Relaxed structures: SiO2

In SiO2, every Si atom was replaced by C, Ti, Ge or Sn. Each began in the structure of SiO2, and the atoms and the lattice relaxed within its symmetry.

SiO2 (Fd-3m), unstable to distortion according to a learned potential, relaxed in PBE (VASP):
{"group": "Fd-3m", "origin": 2, "cell": {"a": 7.461}, "sites": [["O", "16c", 0, 0, 0], ["Si", "8a", 0.125, 0.125, 0.125]]}

CO2 (Fd-3m), unstable to distortion according to a learned potential, relaxed in PBE (VASP):
{"group": "Fd-3m", "origin": 2, "cell": {"a": 6.347}, "sites": [["C", "8a", 0.125, 0.125, 0.125], ["O", "16c", 0, 0, 0]]}

TiO2 (Fd-3m), relaxed in PBE (VASP):
{"group": "Fd-3m", "origin": 2, "cell": {"a": 8.404}, "sites": [["O", "16c", 0, 0, 0], ["Ti", "8a", 0.125, 0.125, 0.125]]}

GeO2 (Fd-3m), unstable to distortion according to a learned potential, relaxed in PBE (VASP):
{"group": "Fd-3m", "origin": 2, "cell": {"a": 7.996}, "sites": [["Ge", "8a", 0.125, 0.125, 0.125], ["O", "16c", 0, 0, 0]]}

SnO2 (Fd-3m), unstable to distortion according to a learned potential, relaxed in PBE (VASP):
{"group": "Fd-3m", "origin": 2, "cell": {"a": 8.915}, "sites": [["O", "16c", 0, 0, 0], ["Sn", "8a", 0.125, 0.125, 0.125]]}
